Computed properties of Mg2YNbO6 (R3)

This crystal was modelled from Mg2ScNbO6 (R3) by replacing Sc by Y.

Method
r2SCAN: meta-GGA DFT (our DFT code), gave the structure
HSE06: hybrid DFT (our DFT code), at the r2SCAN geometry
PBEsol: plane-wave DFT (our DFT code), relaxed for itself
SevenNet-0: machine-learned potential, relaxed for itself

Computing times, on virtual CPUs of a shared AMD EPYC server
Method | k-points | One run
r2SCAN (our DFT code) | 7×7×7 | 71 s on 1 CPU
PBEsol (our DFT code) | 7×7×7 | 42 s on 1 CPU
r2SCAN+D3(BJ) (our DFT code) | 7×7×7 | 32 s on 1 CPU
MVS (VASP) | 7×7×7 | not given
HSE06 (our DFT code) | 4×4×4 | 54 s on 1 CPU
r2SCAN50 (our DFT code) | 4×4×4 | 1.8 min on 1 CPU
HSE06+BSE (VASP) | 5×5×5 | not given
SevenNet-0 | n/a | under 1 s on 1 CPU
One run is the wall time to compute the 10-atom cell from scratch, at fixed geometry with those k-points, plus any analysis of its bands, orbitals and charges, which differs between methods. The time of a method with +BSE in its name includes its semilocal bands and screening, but not the run whose gap it borrows.

Properties
Property | r2SCAN | HSE06 | PBEsol | SevenNet-0
Band gap (eV) | 4.28 | 5.41 | 3.83 | n/a
Formation energy (eV/atom) | −3.192 | n/a | −2.985 | −2.903
Volume per atom (Å³) | 11.60 | n/a | 11.54 | 12.10
Mean static permittivity | 17.2 | n/a | 18.1 | n/a
Bulk modulus (GPa) | n/a | n/a | 142 | 137
Mean electronic permittivity | 4.03 | n/a | 4.39 | n/a
Shear modulus (GPa) | n/a | n/a | 73 | 64

In r2SCAN the gap is nearly direct; the valence edge is mainly O p; the conduction edge is mainly Nb d. r2SCAN50 typically makes a semiconductor's gap 2.2 eV too wide. The hybrid r2SCAN50 in our DFT code disagrees on the band gap, giving 8.86 eV. Excitons were added by the Bethe-Salpeter equation (HSE06+BSE, in VASP), on PBEsol bands moved rigidly to the gap of HSE06. In tests, such excitons' binding energies lay up to 35% above those of published calculations. The ions are held still. In a polar crystal their screening weakens the real binding, at times severalfold if it is well under 1 eV. The equation's k-mesh and limited bands can put its refractive index 5% off, or 10% near the absorption edge. HSE06's gap is often 1 to 3 eV too narrow in a wide-gap crystal, and about 1 eV in a thin film, which puts the excitons too low by as much, and an index up to 15% too high. In HSE06+BSE, the lowest direct exciton's binding energy is 1.15 eV, the lowest bright exciton's energy is 4.29 eV and the mean refractive index at 589 nm is 2.13. The binding energy counts from the smallest direct gap, and that exciton is bright.

Stability
At 0 K, r2SCAN finds no imaginary vibration at the zone centre.

Structure
Trigonal, R3 (No. 146, hexagonal axes), with a = 5.309 Å, c = 14.255 Å
O 9b (0.0222, 0.3395, 0.2662), 9b (0.2699, 0.2977, 0.1067)
Mg 3a (0, 0, 0.9993), 3a (0, 0, 0.4996)
Y 3a (0, 0, 0.7173)
Nb 3a (0, 0, 0.2060)

Y has 6 O at 2.17 to 2.39 Å; Mg has 6 O at 2.00 to 2.21 Å; Nb has 6 O at 1.95 to 2.07 Å.